Relaxed structures: Tl2WCl6

Films of Tl2WCl6 with (110) faces were cut to different thicknesses. Each has the bulk's composition, and bare surfaces. The in-plane lattice was held at the bulk's, and all atoms relaxed.

The (110) surface of Tl2WCl6 (Fm-3m), 7.1 Å film, relaxed in PBE:
18
Lattice="7.1225 0 0 0 10.0727 0 0 0 19.9212" pbc="T T F"
Cl 1.828 5.036 6.631
Cl 5.295 5.036 6.631
W 3.561 5.036 8.228
Cl 3.561 2.661 8.263
Cl 3.561 7.412 8.263
Tl 0 2.855 8.405
Tl 0 7.218 8.405
Cl 1.669 0 9.962
Cl 5.453 0 9.962
Cl 1.892 5.036 9.959
Cl 5.23 5.036 9.959
Tl 3.561 2.182 11.516
Tl 3.561 7.891 11.516
W 0 0 11.693
Cl 0 2.376 11.659
Cl 0 7.697 11.659
Cl 1.734 0 13.29
Cl 5.389 0 13.29

The (110) surface of Tl2WCl6 (Fm-3m), 10.7 Å film, relaxed in PBE:
27
Lattice="7.1225 0 0 0 10.0727 0 0 0 23.482" pbc="T T F"
Cl 1.827 5.036 6.565
Cl 5.296 5.036 6.565
Cl 3.561 2.669 8.227
W 3.561 5.036 8.161
Cl 3.561 7.404 8.227
Tl 0 2.856 8.387
Tl 0 7.217 8.387
Cl 1.88 5.036 9.885
Cl 5.243 5.036 9.885
Cl 1.683 0 10.061
Cl 5.44 0 10.061
W 0 0 11.741
Cl 0 2.387 11.741
Tl 3.561 2.387 11.741
Cl 0 7.686 11.741
Tl 3.561 7.686 11.741
Cl 1.683 0 13.421
Cl 5.44 0 13.421
Cl 1.88 5.036 13.597
Cl 5.243 5.036 13.597
Tl 0 2.856 15.095
Tl 0 7.217 15.095
Cl 3.561 2.669 15.255
W 3.561 5.036 15.321
Cl 3.561 7.404 15.255
Cl 1.827 5.036 16.917
Cl 5.296 5.036 16.917

The (110) surface of Tl2WCl6 (Fm-3m), 14.2 Å film, relaxed in PBE:
36
Lattice="7.1225 0 0 0 10.0727 0 0 0 27.0427" pbc="T T F"
Cl 1.83 5.036 6.584
Cl 5.293 5.036 6.584
Cl 3.561 2.668 8.242
W 3.561 5.036 8.181
Cl 3.561 7.405 8.242
Tl 0 2.842 8.389
Tl 0 7.231 8.389
Cl 1.885 5.036 9.907
Cl 5.238 5.036 9.907
Cl 1.679 0 9.992
Cl 5.444 0 9.992
W 0 0 11.674
Cl 0 2.382 11.69
Tl 3.561 2.41 11.713
Cl 0 7.691 11.69
Tl 3.561 7.663 11.713
Cl 1.691 0 13.346
Cl 5.432 0 13.346
Cl 1.87 5.036 13.697
Cl 5.252 5.036 13.697
Tl 0 2.626 15.33
Tl 0 7.446 15.33
Cl 3.561 2.654 15.353
W 3.561 5.036 15.369
Cl 3.561 7.418 15.353
Cl 1.677 0 17.135
Cl 5.446 0 17.135
Cl 1.882 5.036 17.051
Cl 5.24 5.036 17.051
Tl 3.561 2.195 18.654
Tl 3.561 7.878 18.654
Cl 0 2.368 18.8
Cl 0 7.704 18.8
W 0 0 18.861
Cl 1.732 0 20.459
Cl 5.391 0 20.459
